Relaxed structures: Mn6GaAl

Biaxial strain was applied to Mn6GaAl in the (001) plane. Positive strain is tensile. Indices refer to the conventional cell of the ordered crystal (Cmmm). On the tetragonal axes of the simpler crystal in which Al and Ga aren't told apart, (001) is of the type {110}. The atoms and the rest of the lattice relaxed, so that the only stress is the imposed one.

Mn6GaAl (Cmmm), +0.8% biaxial strain in the (001) plane, spin-polarized, relaxed in PBEsol (VASP):
{"group": "Cmmm", "cell": {"a": 5.314, "b": 6.93, "c": 5.248}, "sites": [["Al", "2c", 0, 0.5, 0.5], ["Ga", "2a", 0, 0, 0], ["Mn", "2b", 0, 0.5, 0], ["Mn", "2d", 0, 0, 0.5], ["Mn", "8m", 0.25, 0.25, 0.2496]]}

Mn6GaAl (Cmmm), +1.6% biaxial strain in the (001) plane, spin-polarized, relaxed in PBEsol (VASP):
{"group": "Cmmm", "cell": {"a": 5.356, "b": 6.985, "c": 5.227}, "sites": [["Al", "2c", 0, 0.5, 0.5], ["Ga", "2a", 0, 0, 0], ["Mn", "2b", 0, 0.5, 0], ["Mn", "2d", 0, 0, 0.5], ["Mn", "8m", 0.25, 0.25, 0.2496]]}

Mn6GaAl (Cmmm), +2.4% biaxial strain in the (001) plane, spin-polarized, relaxed in PBEsol (VASP):
{"group": "Cmmm", "cell": {"a": 5.398, "b": 7.04, "c": 5.208}, "sites": [["Al", "2c", 0, 0.5, 0.5], ["Ga", "2a", 0, 0, 0], ["Mn", "2b", 0, 0.5, 0], ["Mn", "2d", 0, 0, 0.5], ["Mn", "8m", 0.25, 0.25, 0.2496]]}

Mn6GaAl (Cmmm), +2.4% biaxial strain in the (001) plane, other dimensions held, spin-polarized, relaxed in PBEsol (VASP):
{"group": "Cmmm", "cell": {"a": 5.398, "b": 7.04, "c": 5.272}, "sites": [["Al", "2c", 0, 0.5, 0.5], ["Ga", "2a", 0, 0, 0], ["Mn", "2b", 0, 0.5, 0], ["Mn", "2d", 0, 0, 0.5], ["Mn", "8m", 0.25, 0.25, 0.2495]]}
